Relaxed structures from a DFT study of C on As's site in As2Se3 (C2/m)

They can include metastable forms and reference structures, such as a clean host or a free molecule. Learned potentials proposed many of the starting structures, and made any amorphous part.

A periodic cell (As19CSe30, charge -1), relaxed in r2SCAN+rVV10 with forces of up to 0.13 eV/Å left:
50
Lattice="-0.8078 0 9.4708 6.8407 -9.333 0.0162 6.8407 9.333 0.0162" pbc="T T T"
Se 5.054 5.485 0.142
Se 5.07 -5.592 0.316
Se 5.028 -1.799 0.268
Se 11.88 -0.057 0.254
Se 5.064 1.886 0.344
As 9.454 -3.724 1.31
As 2.331 -1.902 1.271
As 2.738 1.894 1.308
As 9.685 0.155 1.443
As 9.673 3.607 1.52
Se 6.978 7.297 2.497
Se 7.191 -3.641 2.724
Se 7.082 0.004 2.827
Se 7.049 3.664 2.751
Se 10.643 1.851 3.012
Se 7.401 -7.731 3.199
Se 10.363 -1.859 3.241
Se 3.526 3.762 3.167
Se 3.354 -3.717 3.316
Se 3.35 0 3.439
As 7.877 5.639 3.997
As 8.146 -1.807 4.164
C 2.018 0.989 4.23
As 8.235 -5.454 4.262
As 7.622 1.871 4.32
As 5.243 1.857 5.241
As 4.8 5.656 5.329
As 4.684 -5.579 5.382
As 4.786 -1.882 5.356
As 11.533 0.045 5.38
Se 2.147 1.636 5.958
Se 9.405 -3.774 6.216
Se 9.315 0.008 6.324
Se 2.595 -1.863 6.36
Se 9.323 3.777 6.381
Se 5.754 7.507 6.645
Se 5.804 -3.763 6.669
Se 5.828 -0.026 6.711
Se 5.657 -7.441 6.755
Se 5.814 3.742 6.755
As 3.331 -3.664 8.23
As 10.079 -1.829 8.179
As 3.343 -0.125 8.192
As 10.15 1.978 8.164
As 3.439 3.693 8.199
Se 7.824 -1.937 9.159
Se 0.958 0.005 9.166
Se 7.845 5.646 9.151
Se 7.85 -5.669 9.26
Se 7.868 1.903 9.313

A periodic cell (As19CSe30, charge +1), relaxed in r2SCAN+rVV10 with forces of up to 0.16 eV/Å left:
50
Lattice="-0.8078 0 9.4708 6.8407 -9.333 0.0162 6.8407 9.333 0.0162" pbc="T T T"
Se 5.05 -5.642 0.334
Se 11.9 0.002 0.26
Se 5.057 5.646 0.332
Se 4.932 -1.877 0.378
Se 4.937 1.886 0.371
As 2.627 -1.895 1.227
As 2.633 1.906 1.227
As 9.558 -3.711 1.329
As 9.494 0.001 1.323
As 9.552 3.72 1.336
Se 7.136 0.001 2.682
Se 7.138 -3.8 2.818
Se 7.133 3.805 2.824
Se 7.036 -7.738 3.007
Se 7.029 7.761 3.028
Se 3.494 -3.661 3.148
C 1.15 0.009 3.201
Se 3.019 0.006 3.207
Se 3.498 3.666 3.151
Se 10.29 -1.881 3.252
Se 10.286 1.885 3.255
As 8.061 -1.87 4.105
As 8.057 1.872 4.105
As 8.246 -5.554 4.235
As 8.248 5.555 4.244
As 4.829 -5.598 5.365
As 11.555 0.006 5.393
As 4.826 5.604 5.366
As 4.924 -1.839 5.475
As 4.925 1.844 5.473
Se 9.412 -3.774 6.253
Se 2.639 -1.829 6.298
Se 9.37 0.002 6.329
Se 2.643 1.832 6.3
Se 9.411 3.783 6.251
Se 5.727 -7.438 6.763
Se 5.861 -3.736 6.757
Se 5.86 3.74 6.755
Se 5.723 7.447 6.763
Se 5.854 0.001 6.896
As 3.338 -3.733 8.129
As 3.341 3.739 8.126
As 10.205 -1.839 8.237
As 3.329 0.003 8.163
As 10.202 1.84 8.241
Se 7.874 -5.535 9.121
Se 0.989 0.006 9.061
Se 7.87 5.54 9.124
Se 7.829 -1.86 9.251
Se 7.829 1.861 9.251

A periodic cell (As19CSe30, charge -1), relaxed in r2SCAN+rVV10:
50
Lattice="-0.8078 0 9.4708 6.8407 -9.333 0.0162 6.8407 9.333 0.0162" pbc="T T T"
Se 5.069 -5.561 0.225
Se 5.061 5.564 0.225
Se 5.02 -1.613 0.259
Se 5.012 1.616 0.27
Se 11.908 0.005 0.368
As 2.632 -2.123 1.335
As 9.496 -0.005 1.343
As 2.629 2.114 1.306
As 9.385 -3.667 1.368
As 9.393 3.678 1.379
Se 7.047 -3.674 2.606
Se 7.021 0 2.645
Se 7.059 3.666 2.602
Se 7.109 -7.467 2.911
Se 7.115 7.471 2.908
Se 3.474 -3.751 3.09
Se 3.476 3.749 3.091
Se 10.198 -1.876 3.269
Se 3.548 -0.002 3.332
Se 10.197 1.864 3.28
As 7.881 -1.893 4.011
As 7.882 1.888 4.018
As 1.292 0.006 4.264
As 8.161 -5.795 4.351
As 8.128 5.802 4.373
As 4.673 -1.77 5.134
As 4.678 1.758 5.135
As 4.943 -5.604 5.392
As 11.724 -0.001 5.43
As 4.987 5.598 5.4
Se 2.395 -1.939 6.074
Se 2.408 1.939 6.066
Se 9.483 -3.715 6.33
Se 9.508 -0.006 6.311
Se 9.478 3.723 6.324
Se 5.546 -0.006 6.565
Se 5.759 -3.705 6.701
Se 5.779 3.7 6.712
Se 5.854 -7.465 6.777
Se 5.851 7.467 6.797
As 3.427 -3.898 8.035
As 3.433 3.904 8.017
As 10.242 -1.835 8.22
As 10.243 1.831 8.236
Se 1.568 -0.003 8.92
Se 7.832 -5.551 9.225
Se 7.857 -1.817 9.165
Se 7.867 1.812 9.168
Se 7.829 5.55 9.238
C 3.405 -0.002 9.275

A periodic cell (As19CSe30, charge +1), relaxed in r2SCAN+rVV10:
50
Lattice="-0.8078 0 9.4708 6.8407 -9.333 0.0162 6.8407 9.333 0.0162" pbc="T T T"
Se 5.044 -5.548 0.302
Se 5.069 5.547 0.264
Se 5.158 -1.758 0.418
Se 5.21 1.609 0.365
Se 11.952 0.005 0.454
As 9.285 -3.646 1.245
As 2.856 1.783 1.246
As 2.823 -1.919 1.327
As 9.33 3.661 1.322
As 9.588 0.018 1.462
Se 7.038 -3.661 2.489
Se 7.021 3.617 2.515
Se 7.054 -0.017 2.624
Se 7.128 -7.441 2.723
Se 7.101 7.437 2.738
Se 3.417 -0.022 3.13
Se 3.538 -3.665 3.189
Se 10.163 -1.883 3.299
Se 10.182 1.874 3.289
Se 3.593 3.683 3.303
As 7.859 -1.912 3.981
As 1.152 -0.005 4.02
As 7.866 1.875 3.987
As 8.172 -5.853 4.315
As 8.201 5.827 4.272
As 4.529 2.118 5.068
As 4.822 5.714 5.347
As 4.857 -5.604 5.384
As 11.724 0.026 5.431
As 4.556 -1.852 5.495
Se 2.31 1.95 6.039
Se 2.243 -1.975 6.115
Se 9.45 -3.665 6.408
Se 9.535 0.01 6.378
Se 9.468 3.676 6.384
Se 5.746 3.742 6.476
Se 5.735 -3.691 6.66
Se 5.896 -7.447 6.758
Se 5.875 7.501 6.775
Se 4.919 -0.012 7.214
As 3.315 3.96 8.121
As 3.282 -3.956 8.164
As 10.31 -1.816 8.265
As 10.297 1.821 8.27
Se 1.856 0.002 8.815
C 3.846 -0.087 8.894
Se 7.865 -5.537 9.136
Se 7.907 -1.814 9.162
Se 7.922 1.797 9.166
Se 7.833 5.506 9.191

A periodic cell (As19CSe30, atomic moments summing to 0.5 μB), relaxed in r2SCAN+rVV10:
50
Lattice="-0.8078 0 9.4708 6.8407 -9.333 0.0162 6.8407 9.333 0.0162" pbc="T T T"
Se 5.016 -5.531 0.267
Se 4.995 -1.641 0.29
Se 4.991 1.64 0.293
Se 5.014 5.531 0.266
Se 11.895 0.001 0.4
As 9.432 -3.684 1.333
As 9.429 3.684 1.335
As 2.667 -2.002 1.375
As 9.528 0.002 1.361
As 2.664 2.001 1.372
Se 7.055 -3.684 2.592
Se 7.018 -0.002 2.601
Se 7.055 3.681 2.589
Se 7.131 -7.434 2.827
Se 7.134 7.434 2.826
Se 3.501 -3.765 3.124
Se 3.499 3.763 3.12
Se 10.185 -1.864 3.239
Se 3.481 -0.001 3.223
Se 10.187 1.863 3.239
As 7.873 -1.882 3.975
As 7.874 1.882 3.973
As 1.279 0.001 4.171
As 8.196 -5.747 4.28
As 8.2 5.75 4.285
As 4.749 -1.809 5.275
As 4.747 1.809 5.275
As 4.901 -5.589 5.412
As 11.732 -0.002 5.442
As 4.904 5.587 5.414
Se 2.442 -1.915 6.07
Se 2.442 1.914 6.072
Se 9.479 -3.7 6.326
Se 9.519 -0.001 6.345
Se 9.479 3.698 6.326
Se 5.757 -3.68 6.725
Se 5.592 0.001 6.666
Se 5.757 3.677 6.725
Se 5.883 -7.455 6.761
Se 5.886 7.453 6.762
As 3.287 -3.847 8.072
As 3.286 3.841 8.071
As 10.236 -1.831 8.236
As 10.237 1.827 8.239
Se 1.519 -0.005 9.006
Se 7.899 -1.824 9.125
Se 7.896 1.822 9.129
Se 7.822 -5.567 9.202
C 3.394 -0.002 9.241
Se 7.822 5.563 9.205

A periodic cell (As19CSe30, net moment 1 μB), relaxed in r2SCAN+rVV10 with forces of up to 0.12 eV/Å left:
50
Lattice="-0.8078 0 9.4708 6.8407 -9.333 0.0162 6.8407 9.333 0.0162" pbc="T T T"
Se 5.052 -5.505 0.222
Se 11.917 -0.002 0.3
Se 5.05 1.807 0.276
Se 4.94 -1.858 0.394
Se 5.082 5.619 0.379
As 9.576 -0.039 1.235
As 9.588 -3.735 1.345
As 2.675 -1.892 1.301
As 9.51 3.682 1.293
As 2.349 1.897 1.374
Se 6.976 -7.317 2.524
Se 7.056 -3.637 2.642
Se 7.083 -0.023 2.643
Se 7.083 3.637 2.599
Se 3.423 -3.801 3.128
Se 10.304 -1.846 3.204
Se 10.281 1.868 3.177
Se 3.281 -0.061 3.288
Se 3.307 3.727 3.262
Se 7.28 7.686 3.258
As 7.845 -5.586 3.968
As 8.042 -1.858 4.033
As 8.036 1.797 4.011
As 8.059 5.386 4.091
C 1.897 -0.929 4.207
As 4.842 -1.821 5.213
As 4.797 -5.595 5.36
As 11.705 -0.019 5.407
As 4.775 1.868 5.388
As 4.834 5.585 5.403
Se 2.399 -1.694 5.892
Se 9.47 -3.737 6.319
Se 9.483 -0.006 6.302
Se 9.408 3.706 6.293
Se 2.571 1.912 6.372
Se 5.822 -7.43 6.706
Se 5.704 -3.633 6.676
Se 5.761 -0.052 6.656
Se 5.837 3.692 6.71
Se 5.821 7.451 6.776
As 10.21 1.804 8.114
As 3.301 -3.787 8.22
As 10.253 -1.943 8.164
As 3.306 0.136 8.25
As 3.395 3.661 8.202
Se 7.887 1.812 9.103
Se 7.886 -5.561 9.155
Se 7.901 -1.899 9.163
Se 0.944 0.043 9.187
Se 7.806 5.566 9.184

A periodic cell (As39CSe60, charge -1), relaxed in r2SCAN+rVV10:
100
Lattice="-13.6814 0 -0.0324 -6.0329 9.333 -9.487 -6.0329 -9.333 -9.487" pbc="T T T"
Se -13.836 -0.119 -18.662
As -16.064 0.103 -17.496
Se -11.903 -2.062 -16.371
Se -18.707 -0.012 -16.205
Se -15.184 1.825 -15.938
Se -15.394 -1.884 -15.757
Se -11.527 1.643 -15.813
Se -22.399 0.042 -15.589
As -10.986 -3.744 -14.918
As -17.636 -1.854 -14.844
C -10.089 0.991 -14.76
As -18.142 1.86 -14.69
As -10.703 3.918 -14.674
As -20.504 1.869 -13.766
As -14.085 -3.741 -13.583
As -20.985 -1.879 -13.646
As -14.101 -0.009 -13.58
As -14.137 3.733 -13.557
Se -9.965 1.58 -13.026
Se -9.517 5.598 -12.78
Se -16.334 -3.742 -12.656
Se -16.337 -0.012 -12.654
Se -16.367 3.742 -12.651
Se -9.488 -5.633 -12.583
Se -9.496 -1.906 -12.599
Se -19.919 -3.755 -12.302
Se -19.907 -0.027 -12.273
Se -19.897 3.767 -12.259
Se -13.127 -5.629 -12.221
Se -13.084 -1.871 -12.23
Se -13.077 5.572 -12.218
Se -13.205 1.868 -12.113
As -8.67 -7.441 -10.76
As -15.547 -5.612 -10.826
As -8.726 -3.755 -10.809
As -15.573 -1.853 -10.805
As -8.725 -0.102 -10.801
As -15.583 1.897 -10.839
As -8.788 7.496 -10.785
As -8.716 3.676 -10.725
As -15.54 5.647 -10.712
Se -17.898 -1.865 -9.855
Se -17.891 -5.642 -9.796
Se -11.026 -3.726 -9.812
Se -11.062 -0.034 -9.759
Se -17.963 1.9 -9.79
Se -17.907 5.631 -9.809
Se -11.084 7.411 -9.829
Se -10.956 -7.469 -9.744
Se -11.095 3.681 -9.74
Se -7.869 5.454 -9.298
Se -14.665 -7.479 -9.182
Se -14.679 -3.75 -9.178
Se -7.824 -1.819 -9.224
Se -14.714 0.017 -9.189
Se -14.66 7.47 -9.169
Se -7.747 -5.615 -9.149
Se -7.848 1.875 -9.132
Se -14.702 3.716 -9.131
As -17.059 0.021 -8.254
As -17.02 -7.459 -8.244
As -10.229 -1.937 -8.22
As -17.036 3.689 -8.156
As -10.31 5.612 -8.232
As -16.98 -3.723 -8.146
As -10.161 1.835 -8.105
As -17.339 7.442 -8.129
As -9.989 -5.742 -8.018
Se -12.581 -1.923 -6.778
Se -12.59 5.62 -6.765
Se -12.634 -5.611 -6.75
Se -5.774 -3.663 -6.675
Se -5.834 -0.002 -6.738
Se -12.617 1.838 -6.68
Se -5.846 3.642 -6.745
Se -16.22 -1.834 -6.364
Se -16.194 -5.537 -6.337
Se -9.335 -3.758 -6.267
Se -9.373 -0.02 -6.265
Se -16.278 1.858 -6.347
Se -9.384 3.718 -6.282
Se -16.326 5.59 -6.243
As -11.588 -3.783 -5.369
As -4.772 -1.821 -5.351
As -4.856 1.836 -5.384
As -11.601 -0.037 -5.341
As -11.577 3.696 -5.307
As -14.905 -3.732 -4.191
As -8.125 1.844 -4.158
As -8.051 -1.885 -4.085
As -14.892 -0.007 -4.111
As -14.922 3.729 -4.143
Se -10.283 -1.889 -3.151
Se -10.349 1.866 -3.214
Se -3.454 0.022 -3.142
Se -13.905 -1.886 -2.784
Se -13.859 1.86 -2.794
Se -7.088 0.006 -2.734
As -9.476 -0.094 -1.232
Se -11.907 -0.017 -0.301

A periodic cell (As39CSe60, charge +1), relaxed in r2SCAN+rVV10:
100
Lattice="-13.6814 0 -0.0324 -6.0329 9.333 -9.487 -6.0329 -9.333 -9.487" pbc="T T T"
Se -13.891 -0.006 -18.702
As -16.279 0.002 -17.687
Se -18.695 0.001 -16.301
Se -11.851 1.587 -15.982
Se -11.856 -1.578 -15.933
Se -15.462 -1.849 -15.811
Se -22.699 0.002 -15.801
C -10.879 0.004 -15.768
Se -15.467 1.85 -15.812
As -17.698 -1.868 -14.904
As -17.704 1.868 -14.908
As -10.632 -3.756 -14.685
As -10.649 3.759 -14.711
As -14.079 -3.713 -13.604
As -20.904 -1.844 -13.573
As -14.096 0.003 -13.59
As -20.909 1.838 -13.577
As -14.08 3.716 -13.601
Se -9.519 -5.571 -12.75
Se -16.321 -3.734 -12.684
Se -16.334 0.005 -12.658
Se -16.322 3.736 -12.669
Se -9.526 5.565 -12.749
Se -9.471 -1.837 -12.616
Se -9.472 1.832 -12.611
Se -19.916 -3.715 -12.287
Se -19.926 3.711 -12.287
Se -13.09 -5.588 -12.246
Se -13.114 -1.859 -12.189
Se -19.896 0.001 -12.173
Se -13.11 1.86 -12.191
Se -13.085 5.587 -12.247
As -8.701 -7.474 -10.77
As -15.548 -5.535 -10.844
As -8.74 -3.673 -10.826
As -15.548 -1.838 -10.802
As -15.543 1.835 -10.793
As -8.745 3.669 -10.823
As -15.549 5.527 -10.844
As -8.71 7.462 -10.774
As -8.678 0.002 -10.72
Se -17.896 -5.55 -9.897
Se -17.893 5.548 -9.898
Se -11.068 -7.469 -9.819
Se -11.042 -3.728 -9.827
Se -17.913 -1.859 -9.797
Se -11.032 -0.001 -9.787
Se -17.908 1.862 -9.794
Se -11.049 3.725 -9.817
Se -11.074 7.464 -9.814
Se -14.753 -7.463 -9.184
Se -7.834 -5.659 -9.164
Se -14.676 -3.725 -9.199
Se -14.671 -0.004 -9.19
Se -14.678 3.729 -9.189
Se -7.833 5.656 -9.165
Se -14.763 7.472 -9.172
Se -7.834 -1.903 -9.148
Se -7.834 1.899 -9.149
As -17.054 -7.412 -8.315
As -17.062 7.421 -8.326
As -10.161 -5.61 -8.197
As -17.033 -3.709 -8.199
As -10.185 -1.871 -8.167
As -17.053 0.002 -8.198
As -10.186 1.876 -8.16
As -17.031 3.715 -8.184
As -10.162 5.613 -8.196
Se -12.648 -5.597 -6.788
Se -12.625 -1.869 -6.768
Se -12.621 1.867 -6.764
Se -12.643 5.599 -6.783
Se -5.74 -3.796 -6.651
Se -5.765 0 -6.743
Se -5.734 3.801 -6.642
Se -16.196 -5.647 -6.375
Se -16.191 5.65 -6.364
Se -9.39 -3.754 -6.327
Se -16.217 -1.883 -6.345
Se -9.382 -0.004 -6.33
Se -16.217 1.883 -6.346
Se -9.388 3.751 -6.328
As -11.635 -3.748 -5.407
As -11.616 -0.005 -5.378
As -11.632 3.748 -5.403
As -4.76 -1.861 -5.338
As -4.762 1.866 -5.339
As -14.914 -3.752 -4.198
As -8.05 -1.876 -4.155
As -14.941 -0.004 -4.189
As -8.048 1.871 -4.155
As -14.907 3.748 -4.2
Se -10.289 -1.866 -3.227
Se -3.476 -0.001 -3.229
Se -10.288 1.863 -3.226
Se -13.936 -1.902 -2.812
Se -7.057 -0.003 -2.78
Se -13.928 1.893 -2.814
As -9.556 -0.001 -1.413
Se -11.878 -0.001 -0.469

A periodic cell (As39CSe60, net moment 1 μB), relaxed in r2SCAN+rVV10:
100
Lattice="-13.6814 0 -0.0324 -6.0329 9.333 -9.487 -6.0329 -9.333 -9.487" pbc="T T T"
Se -13.9 0.047 -18.628
As -16.233 0.01 -17.665
Se -11.927 2.035 -16.339
Se -18.692 0.002 -16.228
Se -15.428 -1.838 -15.826
Se -15.456 1.896 -15.81
Se -11.591 -1.631 -15.669
Se -22.392 -0.076 -15.688
As -17.659 -1.856 -14.851
As -17.695 1.862 -14.865
As -11.015 3.746 -14.914
As -10.833 -3.944 -14.831
C -10.116 -0.915 -14.725
As -20.864 -1.836 -13.736
As -21.03 1.877 -13.656
As -14.097 -3.732 -13.561
As -14.078 -0.008 -13.591
As -14.105 3.742 -13.589
Se -9.632 -1.71 -13.052
Se -9.533 -5.607 -12.651
Se -16.35 -3.73 -12.695
Se -16.328 -0.004 -12.684
Se -16.357 3.731 -12.666
Se -9.546 1.891 -12.594
Se -9.53 5.618 -12.603
Se -20.009 -3.667 -12.274
Se -19.977 -0.011 -12.323
Se -19.979 3.736 -12.296
Se -13.109 -5.593 -12.193
Se -13.127 -1.865 -12.169
Se -13.105 1.877 -12.225
Se -13.153 5.628 -12.224
As -8.77 -7.473 -10.802
As -15.605 -1.905 -10.812
As -15.575 1.841 -10.817
As -8.765 3.738 -10.841
As -15.615 5.599 -10.85
As -8.71 7.468 -10.766
As -15.567 -5.655 -10.698
As -8.792 -3.747 -10.669
As -8.771 0.084 -10.738
Se -17.922 1.829 -9.882
Se -17.938 5.607 -9.851
Se -11.09 -7.455 -9.815
Se -17.945 -5.602 -9.793
Se -17.942 -1.897 -9.827
Se -11.101 0.036 -9.786
Se -11.077 3.758 -9.807
Se -11.063 7.479 -9.8
Se -11.138 -3.714 -9.748
Se -14.697 -7.475 -9.182
Se -7.897 -5.479 -9.197
Se -14.728 -0.015 -9.177
Se -7.878 1.826 -9.191
Se -14.726 3.745 -9.203
Se -14.75 7.48 -9.152
Se -14.725 -3.736 -9.127
Se -7.914 -1.86 -9.085
Se -7.842 5.642 -9.131
As -17.064 -3.717 -8.152
As -17.064 -0.009 -8.235
As -10.253 1.914 -8.152
As -17.05 3.707 -8.23
As -10.162 5.638 -8.177
As -17.044 7.442 -8.222
As -17.381 -7.453 -8.099
As -10.295 -5.59 -8.128
As -10.234 -1.835 -8.125
Se -5.865 -3.631 -6.755
Se -5.867 0.002 -6.762
Se -12.648 1.906 -6.766
Se -5.863 3.672 -6.796
Se -12.652 -5.599 -6.748
Se -12.69 -1.838 -6.667
Se -12.648 5.627 -6.737
Se -16.295 1.854 -6.364
Se -16.272 5.513 -6.379
Se -16.362 -5.583 -6.258
Se -9.449 -3.716 -6.299
Se -16.297 -1.844 -6.314
Se -9.444 0.022 -6.292
Se -9.415 3.746 -6.312
As -4.875 -1.831 -5.38
As -4.855 1.837 -5.404
As -11.652 3.774 -5.374
As -11.648 -3.688 -5.3
As -11.671 0.03 -5.338
As -14.972 -3.725 -4.151
As -8.14 -1.84 -4.123
As -14.919 0.026 -4.104
As -8.095 1.882 -4.069
As -14.954 3.754 -4.123
Se -10.385 -1.866 -3.228
Se -3.477 0.022 -3.134
Se -10.332 1.888 -3.145
Se -13.93 -1.855 -2.765
Se -7.128 -0.003 -2.714
Se -13.92 1.9 -2.748
As -9.559 0.105 -1.228
Se -11.958 0.023 -0.288

A periodic cell (As19CSe30, charge -1), relaxed in r2SCAN+rVV10 with forces of up to 0.20 eV/Å left:
50
Lattice="-0.8078 0 9.4708 6.8407 -9.333 0.0162 6.8407 9.333 0.0162" pbc="T T T"
Se 11.847 0.004 0.281
Se 5.054 -5.644 0.366
Se 4.993 -1.891 0.375
Se 4.987 1.902 0.378
Se 5.049 5.651 0.363
As 9.562 -3.692 1.334
As 2.666 -1.938 1.282
As 9.48 0.006 1.296
As 2.654 1.947 1.28
As 9.565 3.701 1.332
Se 7.059 0.004 2.688
Se 7.078 -3.804 2.767
Se 7.08 3.809 2.764
Se 7.074 -7.757 2.863
Se 7.084 7.756 2.859
Se 3.424 -3.722 3.196
Se 10.249 -1.867 3.211
C 1.189 0.002 3.16
Se 3.058 0.003 3.204
Se 10.248 1.875 3.211
Se 3.425 3.727 3.197
As 8.013 -1.862 4.058
As 8.013 1.869 4.056
As 8.074 -5.543 4.177
As 8.075 5.544 4.178
As 4.878 -5.558 5.465
As 4.907 -1.838 5.51
As 11.705 0.003 5.46
As 4.903 1.845 5.512
As 4.869 5.557 5.46
Se 9.462 -3.763 6.288
Se 2.644 -1.857 6.339
Se 9.453 0.007 6.285
Se 2.639 1.863 6.336
Se 9.474 3.772 6.288
Se 5.784 -7.486 6.802
Se 5.835 -3.676 6.8
Se 5.886 0.005 6.85
Se 5.834 3.689 6.802
Se 5.779 7.483 6.792
As 3.323 -3.726 8.141
As 3.318 3.727 8.139
As 10.215 -1.854 8.194
As 10.219 1.862 8.194
As 3.362 0.004 8.25
Se 7.85 -5.546 9.122
Se 1.049 0.001 9.12
Se 7.856 5.553 9.125
Se 7.839 -1.859 9.185
Se 7.843 1.87 9.187

A periodic cell (As19CSe30, charge +1), relaxed in r2SCAN+rVV10:
50
Lattice="-0.8078 0 9.4708 6.8407 -9.333 0.0162 6.8407 9.333 0.0162" pbc="T T T"
Se 5.032 5.519 0.245
Se 5.054 -1.813 0.338
Se 11.901 -0.028 0.314
Se 5.08 -5.636 0.418
Se 4.922 1.901 0.399
As 2.61 1.89 1.246
As 2.323 -1.952 1.326
As 9.527 0.058 1.274
As 9.513 -3.668 1.421
As 9.59 3.726 1.409
Se 6.954 7.306 2.509
Se 7.11 0.026 2.694
Se 7.05 3.646 2.661
Se 7.149 -3.638 2.813
Se 10.329 -1.85 3.198
Se 10.286 1.875 3.231
Se 3.475 3.792 3.166
Se 3.296 -3.704 3.285
Se 7.326 -7.84 3.352
Se 3.319 -0.032 3.424
As 7.824 5.606 3.975
As 8.104 -1.746 4.126
As 8.025 1.885 4.072
C 2.027 0.979 4.213
As 8.218 -5.341 4.333
As 4.873 1.774 5.296
As 4.78 5.592 5.33
As 4.861 -5.599 5.453
As 4.84 -1.901 5.455
As 11.698 0.008 5.45
Se 2.413 1.721 5.927
Se 9.346 -3.705 6.226
Se 9.459 0.032 6.321
Se 2.621 -1.92 6.412
Se 9.489 3.754 6.365
Se 5.798 0.038 6.726
Se 5.677 3.647 6.727
Se 5.77 7.391 6.727
Se 5.813 -7.468 6.834
Se 5.878 -3.74 6.797
As 3.42 -3.694 8.244
As 10.169 -1.769 8.199
As 10.23 1.954 8.197
As 3.33 -0.184 8.276
As 3.32 3.766 8.279
Se 0.954 -0.058 9.148
Se 7.851 -1.81 9.19
Se 7.88 1.909 9.208
Se 7.886 5.558 9.157
Se 7.781 -5.621 9.267

A periodic cell (As19CSe30, net moment 1 μB), relaxed in r2SCAN+rVV10 with forces of up to 0.11 eV/Å left:
50
Lattice="-0.8078 0 9.4708 6.8407 -9.333 0.0162 6.8407 9.333 0.0162" pbc="T T T"
Se 11.841 0.033 0.301
Se 5.029 -5.621 0.384
Se 4.944 -1.849 0.387
Se 4.955 1.918 0.385
Se 5.038 5.678 0.373
As 2.635 -1.88 1.279
As 2.644 1.942 1.265
As 9.537 -3.693 1.358
As 9.479 0.025 1.359
As 9.536 3.745 1.359
Se 7.072 0.025 2.72
Se 7.097 -3.791 2.823
Se 7.084 3.835 2.821
Se 7.041 -7.712 2.931
Se 7.038 7.779 2.916
Se 3.422 -3.659 3.207
Se 10.246 -1.856 3.249
C 1.157 0.033 3.192
Se 3.036 0.031 3.211
Se 3.443 3.711 3.214
Se 10.241 1.914 3.251
As 8.025 -1.851 4.111
As 8.021 1.894 4.112
As 8.133 -5.581 4.208
As 8.104 5.626 4.198
As 4.828 -5.556 5.432
As 4.828 5.614 5.429
As 4.864 -1.799 5.477
As 11.627 0.034 5.458
As 4.861 1.854 5.48
Se 9.424 -3.742 6.296
Se 2.603 -1.818 6.344
Se 9.411 0.034 6.344
Se 2.6 1.874 6.334
Se 9.421 3.806 6.296
Se 5.753 -7.429 6.8
Se 5.807 -3.676 6.772
Se 5.81 3.736 6.769
Se 5.755 7.492 6.798
Se 5.834 0.024 6.874
As 3.309 -3.705 8.166
As 10.202 -1.833 8.243
As 3.337 0.03 8.209
As 10.185 1.894 8.242
As 3.319 3.759 8.158
Se 7.852 -5.522 9.143
Se 1.014 0.033 9.132
Se 7.846 5.578 9.147
Se 7.832 1.893 9.246
Se 7.836 -1.845 9.255

A periodic cell (As19CSe30, charge -1), relaxed in r2SCAN+rVV10:
50
Lattice="-0.8078 0 9.4708 6.8407 -9.333 0.0162 6.8407 9.333 0.0162" pbc="T T T"
Se 5.058 -5.487 0.147
Se 5.069 -1.884 0.348
Se 11.878 0.063 0.261
Se 5.044 1.803 0.265
Se 5.07 5.597 0.316
As 2.737 -1.893 1.319
As 2.334 1.902 1.269
As 9.454 3.713 1.301
As 9.678 -0.157 1.437
As 9.673 -3.604 1.513
Se 6.982 -7.282 2.499
Se 7.05 -3.663 2.733
Se 7.191 3.641 2.722
Se 7.073 -0.015 2.806
Se 10.632 -1.844 3.007
Se 3.53 -3.767 3.17
Se 10.369 1.859 3.242
Se 7.391 7.734 3.185
Se 3.368 3.718 3.32
Se 3.347 -0.009 3.448
As 7.889 -5.623 3.998
As 8.141 1.795 4.147
C 2.001 -0.986 4.227
As 7.599 -1.874 4.313
As 8.237 5.46 4.267
As 5.24 -1.859 5.25
As 4.802 -5.645 5.328
As 11.533 -0.039 5.385
As 4.774 1.867 5.365
As 4.684 5.574 5.379
Se 2.152 -1.624 5.952
Se 9.397 3.764 6.205
Se 9.314 -0.015 6.328
Se 9.329 -3.768 6.385
Se 2.582 1.872 6.367
Se 5.754 -7.5 6.648
Se 5.826 0.015 6.729
Se 5.804 3.762 6.656
Se 5.826 -3.738 6.768
Se 5.648 7.442 6.759
As 3.452 -3.693 8.203
As 10.149 -1.974 8.164
As 3.355 0.125 8.201
As 10.079 1.822 8.176
As 3.337 3.661 8.229
Se 7.851 -5.651 9.148
Se 0.966 -0.006 9.175
Se 7.826 1.931 9.158
Se 7.858 -1.91 9.311
Se 7.853 5.671 9.27

A periodic cell (As19CSe30, charge +1), relaxed in HSE06:
50
Lattice="-0.8078 0 9.4708 6.8407 -9.333 0.0162 6.8407 9.333 0.0162" pbc="T T T"
Se 11.88 0.004 0.222
Se 5.021 -5.643 0.306
Se 4.905 -1.883 0.349
Se 4.914 1.89 0.343
Se 5.026 5.653 0.301
As 2.63 -1.904 1.231
As 2.639 1.916 1.231
As 9.575 -3.71 1.335
As 9.505 0.002 1.346
As 9.571 3.719 1.341
Se 7.18 0 2.689
Se 7.172 -3.79 2.837
Se 7.169 3.791 2.846
Se 7.069 -7.745 3.039
Se 3.514 -3.67 3.137
Se 3.519 3.675 3.14
Se 7.066 7.767 3.061
Se 10.301 -1.885 3.25
C 1.184 0.01 3.199
Se 3.038 0.005 3.198
Se 10.299 1.89 3.252
As 8.086 -1.869 4.104
As 8.084 1.868 4.106
As 8.271 -5.557 4.23
As 8.275 5.554 4.242
As 4.802 -5.591 5.37
As 11.554 0.006 5.389
As 4.804 5.599 5.37
As 4.889 -1.844 5.49
As 4.888 1.848 5.487
Se 9.398 -3.786 6.237
Se 9.393 3.794 6.234
Se 2.638 -1.852 6.328
Se 9.371 0.004 6.314
Se 2.638 1.856 6.33
Se 5.689 -7.429 6.746
Se 5.823 -3.735 6.747
Se 5.823 3.738 6.744
Se 5.689 7.44 6.747
Se 5.833 0.001 6.873
As 3.317 -3.731 8.123
As 3.321 3.736 8.121
As 10.187 -1.839 8.222
As 3.303 0.003 8.171
As 10.183 1.844 8.229
Se 7.888 -5.53 9.133
Se 1.008 0.005 9.081
Se 7.885 5.535 9.134
Se 7.853 -1.845 9.283
Se 7.851 1.846 9.284
